Relaxed structures: Sc6SnSe5

One point defect at a time was put into Sc6SnSe5: Se vacancy (site 1 of 3); Sn-on-Se antisite (site 1 of 3); Se vacancy (site 3 of 3). The perfect cell has 36 atoms. Its lattice was held, and the atoms relaxed.

A neutral Se vacancy (site 1 of 3) in Sc6SnSe5 (C2/m), 36-atom cell, relaxed in r2SCAN:
{"group": "C2/m", "cell": {"a": 13.005, "b": 11.732, "c": 11.081, "beta": 115.23}, "sites": [["Sc", "4i", 0.0021, 0, 0.7551], ["Sc", "4i", 0.1656, 0.5, 0.5806], ["Sc", "4i", 0.1662, 0.5, 0.0858], ["Sc", "8j", 0.0004, 0.3316, 0.2488], ["Sc", "8j", 0.1655, 0.1755, 0.0828], ["Sc", "8j", 0.1704, 0.1718, 0.5844], ["Se", "4g", 0, 0.3354, 0], ["Se", "4h", 0, 0.3336, 0.5], ["Se", "4i", 0.1667, 0.5, 0.3339], ["Se", "8j", 0.1646, 0.1649, 0.3318], ["Se", "8j", 0.1667, 0.1662, 0.8332], ["Sn", "2c", 0, 0, 0.5], ["Sn", "4i", 0.1721, 0.5, 0.8358]]}

A neutral Se vacancy (site 1 of 3) in Sc6SnSe5 (C2/m), 36-atom cell, relaxed in PBEsol:
{"group": "C2/m", "cell": {"a": 12.849, "b": 11.576, "c": 10.942, "beta": 115.25}, "sites": [["Sc", "4i", 0.0032, 0, 0.7569], ["Sc", "4i", 0.1648, 0.5, 0.5783], ["Sc", "4i", 0.1673, 0.5, 0.0881], ["Sc", "8j", 0.0025, 0.3301, 0.2497], ["Sc", "8j", 0.1652, 0.1769, 0.0827], ["Sc", "8j", 0.1724, 0.1729, 0.5849], ["Se", "4g", 0, 0.3367, 0], ["Se", "4h", 0, 0.3329, 0.5], ["Se", "4i", 0.1668, 0.5, 0.3339], ["Se", "8j", 0.1645, 0.163, 0.3315], ["Se", "8j", 0.1665, 0.1665, 0.8329], ["Sn", "2c", 0, 0, 0.5], ["Sn", "4i", 0.1715, 0.5, 0.8355]]}

A neutral Sn-on-Se antisite (site 1 of 3) in Sc6SnSe5 (C2/m), 36-atom cell, relaxed in r2SCAN:
{"group": "C2/m", "cell": {"a": 13.005, "b": 11.732, "c": 11.081, "beta": 115.23}, "sites": [["Sc", "4i", 0.0006, 0, 0.2506], ["Sc", "4i", 0.1643, 0.5, 0.5784], ["Sc", "4i", 0.1679, 0.5, 0.088], ["Sc", "8j", 0.002, 0.3317, 0.2523], ["Sc", "8j", 0.1661, 0.1742, 0.0832], ["Sc", "8j", 0.1689, 0.1694, 0.5841], ["Se", "4g", 0, 0.3371, 0], ["Se", "4h", 0, 0.3331, 0.5], ["Se", "4i", 0.1668, 0.5, 0.3338], ["Se", "8j", 0.1653, 0.166, 0.8315], ["Se", "8j", 0.1675, 0.1664, 0.3347], ["Sn", "2a", 0, 0, 0], ["Sn", "2c", 0, 0, 0.5], ["Sn", "4i", 0.1681, 0.5, 0.8341]]}

A neutral Sn-on-Se antisite (site 1 of 3) in Sc6SnSe5 (C2/m), 36-atom cell, relaxed in PBEsol:
{"group": "C2/m", "cell": {"a": 12.849, "b": 11.576, "c": 10.942, "beta": 115.25}, "sites": [["Sc", "4i", 0.0005, 0, 0.2507], ["Sc", "4i", 0.1632, 0.5, 0.5762], ["Sc", "4i", 0.1687, 0.5, 0.0902], ["Sc", "8j", 0.0032, 0.3306, 0.2528], ["Sc", "8j", 0.1661, 0.1775, 0.0832], ["Sc", "8j", 0.1709, 0.1705, 0.585], ["Se", "4g", 0, 0.3386, 0], ["Se", "4h", 0, 0.3323, 0.5], ["Se", "4i", 0.1667, 0.5, 0.3338], ["Se", "8j", 0.1643, 0.1655, 0.8315], ["Se", "8j", 0.1675, 0.1646, 0.3341], ["Sn", "2a", 0, 0, 0], ["Sn", "2c", 0, 0, 0.5], ["Sn", "4i", 0.1689, 0.5, 0.8346]]}

A neutral Se vacancy (site 3 of 3) in Sc6SnSe5 (C2/m), 36-atom cell, relaxed in r2SCAN:
35
Lattice="-1.1353 -5.8662 -6.4027 -1.1353 5.8662 -6.4027 9.0458 0 -6.401" pbc="T T T"
Se 5.653 -1.942 -16.007
Se 5.646 1.944 -16.002
Sc 6.705 -3.857 -14.391
Sc 0.086 -0.034 -14.398
Sc 6.832 -0.004 -14.418
Sc 6.777 3.88 -14.425
Se 4.517 -3.905 -12.804
Sn 4.517 0.009 -12.804
Se 4.517 3.905 -12.804
Sc 2.328 -3.857 -11.217
Sc 5.67 -1.957 -11.161
Sc 2.202 -0.004 -11.191
Sc -1.091 1.988 -11.182
Sc 5.699 1.985 -11.187
Sc 2.256 3.88 -11.184
Sc 5.632 5.843 -11.176
Se 3.38 -1.942 -9.602
Se -0.006 -0.017 -9.604
Se 6.783 0.013 -9.578
Se 3.388 1.944 -9.607
Sc 4.47 -3.881 -8.019
Sc 1.107 -1.996 -8.037
Sc 4.536 -0.023 -8.029
Sc 1.079 1.988 -8.025
Sc 4.499 3.91 -8.045
Sn -1.109 -5.858 -6.419
Se 2.254 -3.906 -6.412
Se -1.134 -1.961 -6.396
Sn 2.232 0.008 -6.386
Se -1.13 1.96 -6.393
Se 2.257 3.905 -6.408
Sc -0.098 -0.034 -4.809
Sc 0.016 3.87 -4.768
Se 1.129 -1.915 -3.201
Se 4.521 0.013 -3.226

A neutral Se vacancy (site 3 of 3) in Sc6SnSe5 (C2/m), 36-atom cell, relaxed in PBEsol:
35
Lattice="-1.1214 -5.7878 -6.3258 -1.1214 5.7878 -6.3258 8.93 0 -6.3232" pbc="T T T"
Se 5.581 -1.898 -15.814
Se 5.572 1.896 -15.806
Sc 6.678 3.815 -14.267
Sc 6.603 -3.793 -14.221
Sc 0.098 -0.039 -14.225
Sc 6.762 -0.005 -14.246
Se 4.458 -3.844 -12.65
Sn 4.458 0.006 -12.65
Se 4.458 3.842 -12.65
Sc 2.314 -3.793 -11.079
Sc 2.154 -0.005 -11.054
Sc 5.609 -1.946 -11.006
Sc -1.072 1.977 -11.027
Sc 5.634 1.97 -11.032
Sc 2.239 3.815 -11.033
Sc 5.535 5.765 -11.04
Se 3.335 -1.898 -9.486
Se -0.007 -0.021 -9.488
Se 6.701 0.015 -9.46
Se 3.344 1.896 -9.493
Sc 4.428 3.842 -7.968
Sc 4.404 -3.817 -7.942
Sc 1.088 -1.979 -7.946
Sc 4.503 -0.023 -7.934
Sc 1.058 1.977 -7.95
Sn -1.097 -5.779 -6.339
Se 2.224 -3.851 -6.334
Se -1.12 -1.941 -6.319
Sn 2.205 0.008 -6.312
Se -1.116 1.937 -6.317
Se 2.227 3.847 -6.332
Sc -0.112 -0.039 -4.752
Sc 0.02 3.809 -4.705
Se 1.115 -1.866 -3.162
Se 4.458 0.015 -3.189
